Relaxed structures: Cu3AsSSe3

In Cu3AsSSe3, one As atom in 4 was replaced by Ge or Bi. All runs used one cell of 32 atoms, in which the atoms and the lattice relaxed.

Cu3AsSSe3 (Cm), relaxed in r2SCAN:
{"group": "Cm", "cell": {"a": 7.732, "b": 7.786, "c": 6.669, "beta": 125.06}, "sites": [["As", "2a", 0.0218, 0.5, 0.0071], ["Cu", "2a", 0.4993, 0.5, 0.9967], ["Cu", "4b", 0.0213, 0.2634, 0.5219], ["S", "2a", 0.1405, 0.5, 0.7573], ["Se", "2a", 0.1353, 0, 0.7478], ["Se", "4b", 0.1438, 0.2455, 0.2658]]}

Cu3AsSSe3 (Cm), relaxed in HSE06:
{"group": "Cm", "cell": {"a": 7.783, "b": 7.846, "c": 6.667, "beta": 125.2}, "sites": [["As", "2a", 0.4794, 0, 0.9929], ["Cu", "2a", 0.4992, 0.5, 0.0028], ["Cu", "4b", 0.479, 0.2358, 0.4779], ["S", "2a", 0.3655, 0, 0.2345], ["Se", "2a", 0.3536, 0.5, 0.2496], ["Se", "4b", 0.3586, 0.2457, 0.74]]}

Ge substituting for As in Cu3AsSSe3 (Cm), 1 in 4, relaxed in r2SCAN:
32
Lattice="0 7.7729 0 -7.6894 -3.8865 5.4485 7.7408 3.8865 5.4615" pbc="T T T"
Se 0.09 1.911 1.455
Se 0.09 5.862 1.455
Cu 2.032 1.838 2.84
Cu 2.032 5.935 2.84
Cu -1.841 2.048 2.853
Cu -1.841 5.725 2.853
S -5.676 0 4.119
Se -1.819 0 4.073
Se -5.658 3.886 4.1
Se 2.025 3.886 4.089
S 2.041 7.773 4.121
S -1.855 3.886 4.157
Cu -3.826 0 5.42
Cu -7.675 3.886 5.442
Cu 0.02 3.886 5.448
Cu 3.892 7.773 5.439
As -7.546 0 5.489
Ge -3.7 3.886 5.498
As 4.017 3.886 5.484
As 0.171 7.773 5.493
Se -3.734 1.93 6.874
Se 0.117 1.976 6.907
Se -3.734 5.843 6.874
Se 0.117 5.797 6.907
Se 3.974 5.861 6.91
Se 3.974 9.685 6.91
Cu -1.81 1.836 8.297
Cu 2.053 2.043 8.31
Cu 2.053 5.729 8.31
Cu -1.81 5.937 8.297
Se -1.793 3.886 9.523
S -1.795 0 9.594

Ge substituting for As in Cu3AsSSe3 (Cm), 1 in 4, relaxed in PBEsol:
32
Lattice="0 7.7234 0 -7.6404 -3.8617 5.4077 7.6932 3.8617 5.423" pbc="T T T"
Se 0.087 1.871 1.46
Se 0.087 5.852 1.46
Cu 2.019 1.832 2.82
Cu -1.829 2.035 2.833
Cu -1.829 5.688 2.833
Cu 2.019 5.892 2.82
Se -1.835 0 4.031
Se 1.985 3.862 4.045
S -5.605 0 4.067
Se -5.649 3.862 4.059
S -1.817 3.862 4.114
S 2.063 7.723 4.071
As -7.492 0 5.446
Cu -3.802 0 5.385
Cu -7.633 3.862 5.402
Cu 0.023 3.862 5.407
As 3.996 3.862 5.449
Cu 3.867 7.723 5.397
Ge -3.676 3.862 5.456
As 0.177 7.723 5.451
Se -3.709 1.894 6.837
Se -3.709 5.83 6.837
Se 0.115 1.992 6.871
Se 0.115 5.732 6.871
Se 3.949 5.858 6.876
Se 3.949 9.589 6.876
Cu -1.798 1.826 8.239
Cu 2.039 2.026 8.247
Cu 2.039 5.697 8.247
Cu -1.798 5.897 8.239
Se -1.807 3.862 9.444
S -1.752 0 9.505

Ge substituting for As in Cu3AsSSe3 (Cm), 1 in 4, relaxed in HSE06:
32
Lattice="0 7.8322 0 -7.729 -3.9161 5.4426 7.788 3.9161 5.4661" pbc="T T T"
Se 0.106 1.981 1.417
Se 0.106 5.851 1.417
Cu 2.055 1.857 2.846
Cu -1.836 2.07 2.844
Cu -1.836 5.762 2.844
Cu 2.055 5.975 2.846
Se -1.767 0 4.083
Se -5.647 3.916 4.091
Se 2.099 3.916 4.123
S -5.774 0 4.152
S -1.891 3.916 4.162
S 5.867 3.916 4.201
S 1.982 7.832 4.163
Cu -3.842 0 5.443
Cu -7.692 3.916 5.422
Cu 0.02 3.916 5.44
Cu 3.925 7.832 5.446
As -7.591 0 5.479
Ge -3.716 3.916 5.492
As 4.037 3.916 5.502
As 0.16 7.832 5.491
Se 0.116 1.934 6.873
Se -3.751 1.978 6.859
Se 4.003 5.849 6.891
Se -3.751 5.855 6.859
Se 0.116 5.898 6.873
Se 4.003 9.815 6.891
Cu -1.83 1.838 8.295
Cu 2.058 2.054 8.311
Cu 2.058 5.778 8.311
Cu -1.83 5.994 8.295
Se -1.732 3.916 9.532

Bi substituting for As in Cu3AsSSe3 (Cm), 1 in 4, relaxed in r2SCAN:
32
Lattice="0 7.8238 0 -7.7859 -3.9119 5.5248 7.8188 3.9119 5.5109" pbc="T T T"
Se 0.166 1.898 1.442
Se 0.166 5.925 1.442
Cu -1.801 2.009 2.789
Cu -1.801 5.814 2.789
Cu 2.037 1.876 2.957
Cu 2.037 5.947 2.957
S -1.606 3.912 3.954
S -5.737 0 4.15
Se -1.887 0 4.114
Se 2.02 3.912 4.229
S 2.044 7.824 4.194
S 5.981 3.912 4.253
Cu -3.901 0 5.484
Cu -7.747 3.912 5.509
Bi -3.71 3.912 5.534
Cu -0.004 3.912 5.513
Cu 3.914 7.824 5.511
As -7.62 0 5.553
As 4.065 3.912 5.564
As 0.121 7.824 5.555
Se 0.033 2.005 6.978
Se 0.033 5.819 6.978
Se 4.005 5.896 6.989
Se 4.005 9.751 6.989
Se -3.814 -1.746 7.141
Se -3.814 1.746 7.141
Cu 2.018 2.09 8.327
Cu 2.018 5.734 8.327
Cu -1.847 1.835 8.468
Cu -1.847 5.988 8.468
Se 1.888 7.824 9.482
Se -1.845 3.912 9.668

Bi substituting for As in Cu3AsSSe3 (Cm), 1 in 4, relaxed in PBEsol:
32
Lattice="0 7.7698 0 -7.7424 -3.8849 5.472 7.7765 3.8849 5.4601" pbc="T T T"
Se 0.157 1.861 1.45
Se 0.157 5.909 1.45
Cu -1.801 1.994 2.77
Cu -1.801 5.776 2.77
Cu 2.021 1.867 2.925
Cu 2.021 5.903 2.925
S -1.576 3.885 3.909
S -5.673 0 4.088
Se -1.901 0 4.065
S 2.075 7.77 4.131
Se 1.982 3.885 4.172
Cu -3.881 0 5.423
As -7.577 0 5.496
Cu -7.714 3.885 5.465
Bi -3.685 3.885 5.478
Cu -0.004 3.885 5.468
As 4.047 3.885 5.513
As 0.133 7.77 5.498
Cu 3.893 7.77 5.455
Se 0.037 2.015 6.931
Se 0.037 5.755 6.931
Se 3.982 5.891 6.939
Se 3.982 9.648 6.939
Se -3.792 -1.713 7.081
Se -3.792 1.713 7.081
Cu 2.013 2.071 8.251
Cu 2.013 5.699 8.251
Cu -1.832 1.825 8.385
Cu -1.832 5.944 8.385
Se 1.856 7.77 9.392
Se -1.866 3.885 9.564
S -1.762 0 9.66
